Relaxed structures: WGeSi

A uniaxial stress strained WGeSi along [100]. Positive strain is tensile. Indices refer to the conventional cell of the ordered crystal (Cm). On the tetragonal axes of the simpler crystal in which Si and Ge aren't told apart, [100] is of the type <221>. The atoms and the rest of the lattice relaxed, so that the only stress is the imposed one.

WGeSi (Cm), -1.2% uniaxial strain along [100], relaxed in PBEsol (GPAW):
{"group": "Cm", "cell": {"a": 12.065, "b": 4.618, "c": 4.624, "beta": 100.85}, "sites": [["Ge", "2a", 0.1087, 0, 0.5507], ["Ge", "2a", 0.2224, 0, 0.1112], ["Ge", "2a", 0.4467, 0, 0.2248], ["Si", "2a", 0.0565, 0.5, 0.7879], ["Si", "2a", 0.2795, 0.5, 0.8818], ["Si", "2a", 0.3851, 0.5, 0.4474], ["W", "2a", 0.1686, 0.5, 0.3347], ["W", "2a", 0.3353, 0, 0.6678], ["W", "2a", 0.4971, 0.5, 0.9937]]}

WGeSi (Cm), +1.2% uniaxial strain along [100], relaxed in PBEsol (GPAW):
{"group": "Cm", "cell": {"a": 12.358, "b": 4.601, "c": 4.61, "beta": 101.15}, "sites": [["Ge", "2a", 0.0531, 0.5, 0.7748], ["Ge", "2a", 0.2774, 0.5, 0.8885], ["Ge", "2a", 0.3914, 0.5, 0.4497], ["Si", "2a", 0.1156, 0, 0.553], ["Si", "2a", 0.2198, 0, 0.118], ["Si", "2a", 0.4439, 0, 0.2116], ["W", "2a", 0.0031, 0, 0.0068], ["W", "2a", 0.1646, 0.5, 0.3322], ["W", "2a", 0.3313, 0, 0.6654]]}

WGeSi (Cm), +2.4% uniaxial strain along [100], relaxed in PBEsol (GPAW):
{"group": "Cm", "cell": {"a": 12.504, "b": 4.592, "c": 4.603, "beta": 101.3}, "sites": [["Ge", "2a", 0.053, 0.5, 0.7746], ["Ge", "2a", 0.2772, 0.5, 0.8883], ["Ge", "2a", 0.3916, 0.5, 0.45], ["Si", "2a", 0.1159, 0, 0.5532], ["Si", "2a", 0.2195, 0, 0.118], ["Si", "2a", 0.4439, 0, 0.2112], ["W", "2a", 0.0033, 0, 0.0071], ["W", "2a", 0.1645, 0.5, 0.3322], ["W", "2a", 0.3312, 0, 0.6654]]}

WGeSi (Cm), +2.4% uniaxial strain along [100], other dimensions held, relaxed in PBEsol (GPAW):
{"group": "Cm", "cell": {"a": 12.504, "b": 4.609, "c": 4.621, "beta": 101.26}, "sites": [["Ge", "2a", 0.053, 0.5, 0.7749], ["Ge", "2a", 0.2773, 0.5, 0.8881], ["Ge", "2a", 0.3915, 0.5, 0.4502], ["Si", "2a", 0.1159, 0, 0.5528], ["Si", "2a", 0.2195, 0, 0.1183], ["Si", "2a", 0.444, 0, 0.211], ["W", "2a", 0.0032, 0, 0.0072], ["W", "2a", 0.1645, 0.5, 0.3322], ["W", "2a", 0.3312, 0, 0.6654]]}
